Relaxed structures: Cu2CdGeS2Se2

In Cu2CdGeS2Se2, a fraction x of the S atoms was replaced by Te. Every composition used one cell of 8 atoms with 2 of these sites, and the atoms and the lattice relaxed.

Cu2CdGeS2Se2 (Fmm2), relaxed in SG4 (VASP):
{"group": "Fmm2", "cell": {"a": 7.888, "b": 7.92, "c": 10.702}, "sites": [["Cd", "4a", 0, 0, 0.2274], ["Cu", "8b", 0.25, 0.25, 0.0009], ["Ge", "4a", 0, 0, 0.7336], ["S", "8d", 0.2256, 0, 0.6012], ["Se", "8c", 0, 0.234, 0.8736]]}

Cu2CdGeS2Se2 (Fmm2), relaxed in HISS+SOC (our DFT code):
{"group": "Fmm2", "cell": {"a": 7.915, "b": 7.987, "c": 10.833}, "sites": [["Cd", "4a", 0, 0, 0.2298], ["Cu", "8b", 0.25, 0.25, 0.4997], ["Ge", "4a", 0, 0, 0.7335], ["S", "8d", 0.2232, 0, 0.607], ["Se", "8c", 0, 0.2304, 0.8678]]}

Cu2CdGeS2Se2 (Fmm2), relaxed in rev-vdW-DF2 (CP2K):
{"group": "Fmm2", "cell": {"a": 8.026, "b": 8.052, "c": 10.926}, "sites": [["Cd", "4a", 0, 0, 0.2279], ["Cu", "8b", 0.25, 0.25, 0.0006], ["Ge", "4a", 0, 0, 0.7338], ["S", "8d", 0.2271, 0, 0.6012], ["Se", "8c", 0, 0.235, 0.8735]]}

Cu2CdGeTeSSe2 (Cm), relaxed in PBEsol (our DFT code):
{"group": "Cm", "cell": {"a": 8.145, "b": 8.146, "c": 6.804, "beta": 125.54}, "sites": [["Cd", "2a", 0.2709, 0.5, 0.5192], ["Cu", "4b", 0.2671, 0.2225, 0.0218], ["Ge", "2a", 0.2437, 0, 0.5207], ["S", "2a", 0.1549, 0, 0.7847], ["Se", "4b", 0.1244, 0.2327, 0.2475], ["Te", "2a", 0.1352, 0.5, 0.8122]]}

Cu2CdGeTeSSe2 (Cm), relaxed in SG4 (VASP):
{"group": "Cm", "cell": {"a": 8.154, "b": 8.154, "c": 6.785, "beta": 125.63}, "sites": [["Cd", "2a", 0.2318, 0, 0.4812], ["Cu", "4b", 0.2312, 0.2783, 0.9783], ["Ge", "2a", 0.2567, 0.5, 0.479], ["S", "2a", 0.3465, 0.5, 0.2176], ["Se", "4b", 0.3746, 0.2685, 0.7527], ["Te", "2a", 0.3657, 0, 0.1851]]}

Cu2CdGeTeSSe2 (Cm), relaxed in HSE06 (our DFT code):
{"group": "Cm", "cell": {"a": 8.252, "b": 8.228, "c": 6.886, "beta": 125.53}, "sites": [["Cd", "2a", 0.2288, 0, 0.4805], ["Cu", "4b", 0.2342, 0.2772, 0.978], ["Ge", "2a", 0.2539, 0.5, 0.4793], ["S", "2a", 0.346, 0.5, 0.2269], ["Se", "4b", 0.3725, 0.2712, 0.7437], ["Te", "2a", 0.3703, 0, 0.1946]]}

Cu2CdGeTeSSe2 (Cm), relaxed in HISS+SOC (our DFT code):
{"group": "Cm", "cell": {"a": 8.212, "b": 8.183, "c": 6.862, "beta": 125.46}, "sites": [["Cd", "2a", 0.2276, 0, 0.4806], ["Cu", "4b", 0.235, 0.2773, 0.9777], ["Ge", "2a", 0.2534, 0.5, 0.4793], ["S", "2a", 0.3461, 0.5, 0.2294], ["Se", "4b", 0.372, 0.2717, 0.7413], ["Te", "2a", 0.3711, 0, 0.1974]]}

Cu2CdGeTeSSe2 (Cm), relaxed in rev-vdW-DF2 (CP2K):
{"group": "Cm", "cell": {"a": 8.302, "b": 8.311, "c": 6.932, "beta": 125.54}, "sites": [["Cd", "2a", 0.268, 0.5, 0.5183], ["Cu", "4b", 0.2691, 0.2197, 0.0221], ["Ge", "2a", 0.243, 0, 0.5208], ["S", "2a", 0.1522, 0, 0.7829], ["Se", "4b", 0.1256, 0.2329, 0.2478], ["Te", "2a", 0.1351, 0.5, 0.8136]]}

Cu2CdGeTe2Se2 (Fmm2), relaxed in SG4 (VASP):
{"group": "Fmm2", "cell": {"a": 8.387, "b": 8.423, "c": 11.398}, "sites": [["Cd", "4a", 0, 0, 0.7475], ["Cu", "8b", 0.25, 0.25, 0.0223], ["Ge", "4a", 0, 0, 0.254], ["Se", "8d", 0.2296, 0, 0.1223], ["Te", "8c", 0, 0.2389, 0.3985]]}

Cu2CdGeTe2Se2 (Fmm2), relaxed in rev-vdW-DF2 (CP2K):
{"group": "Fmm2", "cell": {"a": 8.559, "b": 8.584, "c": 11.687}, "sites": [["Cd", "4a", 0, 0, 0.2528], ["Cu", "8b", 0.25, 0.25, 0.4773], ["Ge", "4a", 0, 0, 0.7461], ["Se", "8d", 0.2315, 0, 0.8775], ["Te", "8c", 0, 0.2404, 0.6019]]}
